Crystal record: Sc3SiN (P4/mbm)

The starting structure is a calculated one, made by putting other elements into a structure from the Materials Project or the Crystallography Open Database and relaxing it with the learned potential PET-OMat.

We optimised the atoms and lattice with plane-wave r2SCAN in our DFT code, keeping the symmetry. For comparison we relaxed it with the hybrid HSE06 (our DFT code) and PBEsol (our DFT code).

Computing times, on virtual CPUs of a shared AMD EPYC server
Method | k-points | One run
r2SCAN (our DFT code) | 6×6×8 | 48 s on 1 CPU
r2SCAN (GPAW) | 6×6×8 | not given
PBEsol (our DFT code) | 6×6×8 | 26 s on 1 CPU
MS-B86bl (VASP) | 6×6×8 | not given
r2SCAN+rVV10 (our DFT code) | 6×6×8 | 64 s on 2 CPUs
HSE06 (our DFT code) | 6×6×8 | 60 s on 6 CPUs
One run is the wall time to compute the 10-atom cell from scratch, at fixed geometry with those k-points, plus any analysis of its bands, orbitals and charges, which differs between methods.

HSE06 tends to make a metal's bands too wide and its moments too large, so a GGA is often nearer to measurement. The density of states is a broadened average over interpolated bands, and can be 20% or more from the value at the Fermi level itself.

data_Sc3SiN
_symmetry_space_group_name_H-M 'P4/mbm'
_symmetry_Int_Tables_number 127
_cell_length_a 6.085
_cell_length_b 6.085
_cell_length_c 4.398
_cell_angle_alpha 90
_cell_angle_beta 90
_cell_angle_gamma 90
loop_
_atom_site_label
_atom_site_fract_x
_atom_site_fract_y
_atom_site_fract_z
N1 0 0 0.5
Si1 0 0.5 0
Sc1 0 0 0
Sc2 0.2927 0.2073 0.5

At 0 K, HSE06 finds no imaginary vibration at the zone centre, though the machine-learned potential MACE-MPA-0 finds it unstable, with imaginary vibration in a supercell of 80 atoms (down to 51i cm⁻¹).

Formation energy (eV/atom): r2SCAN gives −1.267, HSE06 gives −1.207, PBEsol gives −1.245
Volume per atom (Å³): r2SCAN gives 16.29, HSE06 gives 16.21, PBEsol gives 15.88
Bulk modulus (GPa): PBEsol gives 126
Density of states within 0.4 eV of E_F (states/eV per atom): r2SCAN gives 0.68, HSE06 gives 0.60, PBEsol gives 0.66
Shear modulus (GPa): PBEsol gives 78
Debye temperature from elasticity (K): PBEsol gives 603

It has no band gap in r2SCAN, and the states at the Fermi level are mainly Sc d. It has none in HSE06 either.